Relaxed structures: GaAl5P5As

The amount of S in GaAl5P5As was varied, by putting it in place of one P atom (site 1 of 5) in cells of 36, 24 and 12 atoms. In each cell the atoms and the lattice relaxed.

GaAl5P5As (Cm), relaxed in PBE (VASP):
{"group": "Cm", "cell": {"a": 17.074, "b": 3.921, "c": 7.841, "beta": 103.26}, "sites": [["Al", "2a", 0.0009, 0, 0.4989], ["Al", "2a", 0.1647, 0.5, 0.326], ["Al", "2a", 0.3329, 0, 0.1669], ["Al", "2a", 0.338, 0, 0.6689], ["Al", "2a", 0.499, 0.5, 0.0012], ["As", "2a", 0.2502, 0.5, 0.6241], ["Ga", "2a", 0.1644, 0.5, 0.838], ["P", "2a", 0.0812, 0, 0.7928], ["P", "2a", 0.0829, 0, 0.2893], ["P", "2a", 0.2503, 0.5, 0.1257], ["P", "2a", 0.4171, 0, 0.9614], ["P", "2a", 0.4184, 0, 0.4566]]}

S substituting for P (site 1 of 5) in GaAl5P5As (Cm), 6.67% S, relaxed in PBE (VASP):
36
Lattice="-1.811 -3.927 7.6299 -8.5359 -5.8766 0.0228 8.525 -5.8609 -0.0029" pbc="T T T"
Al 0.009 -11.676 0.031
Al -0.023 -7.829 0.027
Al 0.015 -3.971 0.027
P 4.043 -5.863 0.95
P -4.492 -7.832 0.982
P -4.488 -3.926 0.965
Al -3.157 -9.784 1.296
Al 5.318 -7.826 1.324
Al -3.158 -5.88 1.3
P 0.879 -11.75 2.223
P 0.886 -7.83 2.22
P 0.894 -3.9 2.215
Al 2.213 -9.785 2.488
Al -6.299 -7.828 2.512
Al 2.215 -5.877 2.477
P -2.227 -9.789 3.498
P 6.319 -7.824 3.474
P -2.215 -5.878 3.508
Al -0.895 -11.738 3.822
Al -0.89 -7.841 3.812
Al -0.884 -3.921 3.806
As 3.123 -9.778 4.779
As -5.397 -7.844 4.801
As 3.131 -5.866 4.753
Al -3.967 -9.8 5.118
Al 4.555 -7.821 5.082
Al -3.996 -5.877 5.061
P -0.07 -11.748 6.063
P -8.59 -9.812 6.067
P -0.063 -7.821 6.054
Ga 1.257 -9.793 6.402
Ga -7.27 -7.841 6.413
Ga 1.295 -5.881 6.397
P -3.18 -13.711 7.342
S -3.159 -5.882 7.345
P -3.173 -9.795 7.357

S substituting for P (site 1 of 5) in GaAl5P5As (Cm), 10% S, relaxed in PBE (VASP):
24
Lattice="0.0032 -7.8225 -0.0312 8.5428 1.9521 0.0048 -1.8029 3.9423 7.6124" pbc="T T T"
Al 0.021 -3.847 0.012
Al 0.019 -0.067 0.012
P 4.066 -5.862 0.923
P 4.052 -1.945 0.937
Al 5.338 -3.899 1.29
Al 5.381 0.002 1.283
P 0.906 -3.916 2.193
P 0.897 0.023 2.196
Al 2.221 -1.945 2.449
Al 2.253 -5.861 2.457
P 6.34 -3.898 3.438
P 6.337 0.012 3.478
Al -0.879 -3.897 3.769
Al -0.881 0.017 3.784
As 3.147 -1.944 4.735
As 3.152 1.97 4.773
Al 4.558 0.008 5.032
Al 4.577 3.927 5.073
P -0.046 -3.876 6.001
P -0.054 0.016 6.019
Ga 1.293 -1.93 6.358
Ga 1.268 1.98 6.377
S 5.397 0.027 7.305
P 5.371 3.937 7.314

S substituting for P (site 1 of 5) in GaAl5P5As (Cm), 20% S, relaxed in PBE (VASP):
12
Lattice="0 3.9456 0 -1.8175 0 7.6273 8.4312 -1.9728 -0.0475" pbc="T T T"
Al -0.002 0 0.02
P 4.018 1.973 0.921
Al 5.262 0 1.304
P 0.885 0 2.192
Al 2.208 1.973 2.453
P 6.259 0 3.444
Al -0.876 0 3.796
As 3.084 1.973 4.761
Al 4.485 0 4.998
P -0.102 0 6.048
Ga 1.209 1.973 6.383
S 5.275 0 7.299
